Tetragonal V8W from first principles

The starting structure is a calculated one from the Alexandria database (agm003300226).

How was it computed?
Our DFT code relaxed the cell in r2SCAN, with our DFT code's soft PAW datasets, plane waves to 500 eV, Gaussian smearing of 0.1 eV. That geometry also served for the hybrid HSE06 (our DFT code). A copy was also relaxed with PBEsol (our DFT code) and the machine-learned potential MACE-MPA-0.

Computing times, on virtual CPUs of a shared AMD EPYC server
Method | k-points | One run
r2SCAN (our DFT code) | 10×10×10 | 69 s on 1 CPU
r2SCAN (VASP) | 10×10×10 | not given
PBEsol (our DFT code) | 10×10×10 | 45 s on 1 CPU
r2SCAN+D3(BJ) (our DFT code) | 10×10×10 | 47 s on 1 CPU
HSE06 (our DFT code) | 10×10×10 | 50 s on 16 CPUs
HSEsol (our DFT code) | 10×10×10 | 51 s on 16 CPUs
MACE-MPA-0 | n/a | under 1 s on 1 CPU
PBEsol+DMFT (w2dynamics) | 12×12×12 | not given
One run is the wall time to compute the 9-atom cell from scratch, at fixed geometry with those k-points, plus any analysis of its bands, orbitals and charges, which differs between methods. DMFT's k-points and times are for primitive cells, which can have fewer atoms, and one run covers its bands and all the iterations of its loop.

HSE06 tends to make a metal's bands too wide and its moments too large, so a GGA is often nearer to measurement. The density of states is a broadened average over interpolated bands, and can be 20% or more from the value at the Fermi level itself.

What does the calculation predict?
Property | r2SCAN | HSE06 | PBEsol | MACE-MPA-0
Formation energy (eV/atom) | −0.021 | n/a | −0.021 | −0.019
Volume per atom (Å³) | 13.55 | n/a | 13.26 | 13.67
Bulk modulus (GPa) | n/a | n/a | 209 | 197
Density of states at E_F (states/eV per atom) | 1.48 | 1.13 | 1.52 | n/a
Highest phonon at Γ (cm⁻¹) | n/a | n/a | 268 | 261

It has no band gap in r2SCAN, and the states at the Fermi level are mainly V d. It has none in HSE06 or HSEsol either. Dynamical mean-field theory (PBEsol+DMFT in w2dynamics; U = 4.9 eV and J = 0.64 eV on V d) describes the paramagnet at 600 K. Such results depend on U and J. The paramagnet is a Fermi liquid. It has a mass enhancement of 1.3 and no large unscreened d moment.

What is known of its stability?
At 0 K, PBEsol finds no imaginary vibration at the zone centre.

Where are the atoms?
The crystal is tetragonal (I4/mmm). Its primitive cell in POSCAR format:
V8W
1.0
0 0 -3.0034
4.5055 -4.5055 -1.5017
-4.5055 -4.5055 1.5017
V W
8 1
Direct
0.669 0 0.338
0.331 0 0.662
0.331 0.338 0
0.669 0.662 0
0.6626 0.3374 0.6626
0.3374 0.6626 0.3374
0 0.6626 0.6626
0 0.3374 0.3374
0 0 0